Relaxed structures: SnO2

One point defect at a time was put into strained SnO2: Sn vacancy; O interstitial. The perfect cell has 24 atoms. Its lattice was held, and the atoms relaxed.

SnO2 (P42/mnm), under +3% of biaxial strain in the (001) plane, relaxed in PBE (GPAW):
{"group": "P4_2/mnm", "cell": {"a": 4.965, "c": 3.171}, "sites": [["O", "4g", 0.1923, 0.1923, 0.5], ["Sn", "2a", 0, 0, 0]]}

A neutral Sn vacancy in SnO2 (P42/mnm), under +3% of biaxial strain in the (001) plane, 24-atom cell, spin-polarized, relaxed in PBE (GPAW):
{"group": "Immm", "cell": {"a": 7.021, "b": 7.021, "c": 12.683}, "sites": [["O", "4e", 0.1938, 0, 0], ["O", "4f", 0.1787, 0, 0.5], ["O", "8l", 0, 0.2929, 0.1348], ["O", "8l", 0, 0.3086, 0.3744], ["O", "8m", 0.1949, 0, 0.2508], ["Sn", "2b", 0, 0.5, 0.5], ["Sn", "4i", 0, 0, 0.1237], ["Sn", "4i", 0, 0, 0.3725], ["Sn", "4j", 0, 0.5, 0.2467]]}

A neutral O interstitial in SnO2 (P42/mnm), under +3% of biaxial strain in the (001) plane, 24-atom cell, relaxed in PBE (GPAW):
25
Lattice="4.9649 -4.9649 0 4.9649 4.9649 0 -4.9649 0 6.3415" pbc="T T T"
Sn 5.009 0.042 0.064
O 1.479 1.479 0.063
O 6.501 1.535 0.064
O 3.398 3.398 0.063
Sn 4.921 4.92 0.063
O 3.887 -1.889 0.54
O 0.931 -1.042 1.639
O 3.977 0.924 1.621
Sn 2.43 2.469 1.62
O 3.926 -4.17 1.691
O 6.012 -0.855 1.681
Sn 2.391 -2.614 1.75
O 1.462 1.449 3.149
Sn -0.053 -0.114 3.24
Sn 4.851 -0.053 3.229
O 3.413 3.333 3.2
O 1.45 -3.503 3.319
O 3.333 -1.551 3.268
Sn 2.35 2.39 4.718
Sn 2.469 -2.536 4.849
O 0.923 -0.989 4.847
O 3.923 0.931 4.83
O -0.854 1.046 4.789
O 0.793 3.925 4.777
O -1.896 -1.078 5.928
